Relaxed structures: BN

In a sheet of BN, every N atom was replaced by P, As or Sb. Each began in the structure of BN, and the atoms and the in-plane lattice relaxed within its symmetry.

A sheet of BAs, relaxed in PBEsol (ABINIT):
2
Lattice="3.3625 0 0 -1.6812 2.912 0 0 0 13" pbc="T T F"
B 0 0 6.5
As 1.681 0.971 6.5
